Relaxed structures: GaAlN2

The Al and Ga atoms of GaAlN2 were arranged in different patterns on the sites that they share. All patterns used one cell of 16 atoms with 8 of these sites, and the atoms and the lattice relaxed.

GaAlN2 (P3m1), P3m1 order with 25% unlike pairs, relaxed in PBE (VASP):
{"group": "P3m1", "cell": {"a": 3.173, "c": 20.55}, "sites": [["Al", "1a", 0, 0, 0.3779], ["Al", "1a", 0, 0, 0.8709], ["Al", "1c", "2/3", "1/3", 0.4993], ["Al", "1c", "2/3", "1/3", 0.7495], ["Ga", "1a", 0, 0, 0.1246], ["Ga", "1a", 0, 0, 0.6248], ["Ga", "1c", "2/3", "1/3", 0.2531], ["Ga", "1c", "2/3", "1/3", 0.9963], ["N", "1a", 0, 0, 0.2209], ["N", "1a", 0, 0, 0.4707], ["N", "1a", 0, 0, 0.7214], ["N", "1a", 0, 0, 0.9638], ["N", "1c", "2/3", "1/3", 0.0926], ["N", "1c", "2/3", "1/3", 0.3498], ["N", "1c", "2/3", "1/3", 0.5921], ["N", "1c", "2/3", "1/3", 0.8424]]}

GaAlN2 (P3m1), P3m1 order with 50% unlike pairs, relaxed in PBE (VASP):
{"group": "P3m1", "cell": {"a": 3.172, "c": 5.143}, "sites": [["Al", "1a", 0, 0, 0.5043], ["Ga", "1c", "2/3", "1/3", 0.0062], ["N", "1a", 0, 0, 0.8752], ["N", "1c", "2/3", "1/3", 0.392]]}

GaAlN2 (P3m1), P3m1 order with 38% unlike pairs, relaxed in PBE (VASP):
{"group": "P3m1", "cell": {"a": 3.172, "c": 20.56}, "sites": [["Al", "1a", 0, 0, 0.3788], ["Al", "1c", "2/3", "1/3", 0.0003], ["Al", "1c", "2/3", "1/3", 0.5001], ["Al", "1c", "2/3", "1/3", 0.7502], ["Ga", "1a", 0, 0, 0.1256], ["Ga", "1a", 0, 0, 0.6256], ["Ga", "1a", 0, 0, 0.8757], ["Ga", "1c", "2/3", "1/3", 0.254], ["N", "1a", 0, 0, 0.2219], ["N", "1a", 0, 0, 0.4716], ["N", "1a", 0, 0, 0.7221], ["N", "1a", 0, 0, 0.9722], ["N", "1c", "2/3", "1/3", 0.0931], ["N", "1c", "2/3", "1/3", 0.3506], ["N", "1c", "2/3", "1/3", 0.5929], ["N", "1c", "2/3", "1/3", 0.843]]}

GaAlN2 (P3m1), P3m1 order with 12% unlike pairs, relaxed in PBE (VASP):
{"group": "P3m1", "cell": {"a": 3.173, "c": 20.537}, "sites": [["Al", "1a", 0, 0, 0.3814], ["Al", "1a", 0, 0, 0.6244], ["Al", "1c", "2/3", "1/3", 0.5029], ["Al", "1c", "2/3", "1/3", 0.7458], ["Ga", "1a", 0, 0, 0.128], ["Ga", "1a", 0, 0, 0.8712], ["Ga", "1c", "2/3", "1/3", 0.2566], ["Ga", "1c", "2/3", "1/3", 0.9996], ["N", "1a", 0, 0, 0.2245], ["N", "1a", 0, 0, 0.4744], ["N", "1a", 0, 0, 0.7173], ["N", "1a", 0, 0, 0.9677], ["N", "1c", "2/3", "1/3", 0.0961], ["N", "1c", "2/3", "1/3", 0.3533], ["N", "1c", "2/3", "1/3", 0.5958], ["N", "1c", "2/3", "1/3", 0.8387]]}
